Relaxed structures: MoSn3O8

The amount of P in MoSn3O8 was varied, by putting it in place of one O atom (site 1 of 3) in cells of 48, 24 and 12 atoms. In each cell the atoms and the lattice relaxed.

P substituting for O (site 1 of 3) in MoSn3O8 (Cmmm), 3.12% P, spin-polarized, relaxed in PBEsol:
48
Lattice="-6.7705 -0.0285 -6.5102 6.7705 0.0285 -6.5102 -0.028 -6.7357 6.5102" pbc="T T T"
Mo 3.355 0 -9.774
O -3.25 -1.305 -8.315
O -0.061 -4.594 -8.178
O -0.007 -2.051 -8.215
O 3.393 -1.267 -8.206
O 2.052 -3.361 -6.521
O -2.06 -3.305 -6.521
Sn -0.006 -3.3 -6.521
P -5.395 -0.85 -6.521
O 1.314 0.005 -6.521
O -0.061 -4.594 -4.864
Sn -3.355 -3.402 -4.889
Sn 3.374 -3.337 -4.876
Sn -0.145 -6.656 -4.844
O -0.007 -2.051 -4.826
O 3.393 -1.267 -4.835
O -3.25 -1.305 -4.726
O 6.523 -2.075 -4.608
O -2.042 -3.451 -3.284
Mo -6.775 -3.385 -3.26
O -4.797 -3.354 -3.271
Mo -0.004 -3.356 -3.271
O 1.974 -3.326 -3.26
Mo 3.356 0 -3.268
O -1.393 -6.658 -3.235
O 1.388 -6.704 -3.235
O 4.729 -3.423 -3.247
O -0.248 -2.103 -1.923
O 0.027 -4.622 -1.765
Sn 0.017 -6.704 -1.663
O 3.393 -5.455 -1.718
O -3.406 -5.441 -1.746
Sn -3.396 -3.365 -1.656
Sn 3.416 -3.373 -1.643
O -1.242 -6.672 -0.011
Sn 3.323 -6.696 -0.011
O 5.337 -6.664 -0.011
Sn -3.235 -6.611 -0.011
O 2.163 -3.597 -0.011
O -2.146 -3.457 -0.011
Sn -0.007 -3.288 -0.011
Sn 0.017 -6.704 1.642
O 3.393 -5.455 1.697
O -3.406 -5.441 1.725
O 0.027 -4.622 1.744
O -1.393 -6.658 3.214
O 1.388 -6.704 3.214
Sn -0.145 -6.656 4.822

P substituting for O (site 1 of 3) in MoSn3O8 (Cmmm), 6.25% P, spin-polarized, relaxed in PBEsol:
24
Lattice="6.8845 0.0474 0 -0.046 -6.7733 0 -3.4193 3.363 -6.5839" pbc="T T T"
Sn 0.083 -3.207 -6.569
O 2.055 -3.209 -6.569
O -1.269 -0.264 -6.569
O 1.298 0.007 -6.569
Sn -3.423 0.112 -6.569
P -2.074 2.647 -6.569
Sn -0.003 0.036 -4.941
Sn 3.284 -3.281 -4.809
O 0.036 -2.074 -4.778
O 0.138 2.124 -4.791
O 3.464 -1.195 -4.747
O 3.255 1.322 -4.623
Mo -0.147 -3.379 -3.273
O 4.836 -3.398 -3.27
O 1.416 -0.035 -3.284
Mo 3.318 0.031 -3.281
O -1.397 0.09 -3.349
O 2.022 -3.273 -3.205
O -0.21 -2.089 -1.931
O 3.455 -5.437 -1.777
O -0.002 -4.606 -1.807
O 3.557 -1.239 -1.763
Sn -0.136 0.082 -1.745
Sn 3.416 -3.327 -1.613

P substituting for O (site 1 of 3) in MoSn3O8 (Cmmm), 12.5% P, relaxed in PBEsol:
12
Lattice="3.7976 -3.43 0 3.7131 3.3401 0 0 0 6.586" pbc="T T T"
P 1.589 -0.507 0.006
O 6.103 -0.242 0.006
Sn 4.103 0.313 0.006
Sn 7.399 -0.028 1.701
O 3.856 -1.255 1.863
O 3.663 1.225 1.975
O 1.562 -0.122 3.299
Mo 3.342 -0.09 3.299
O 6.2 0.023 3.299
O 3.663 1.225 4.622
O 3.856 -1.255 4.735
Sn 7.399 -0.028 4.896
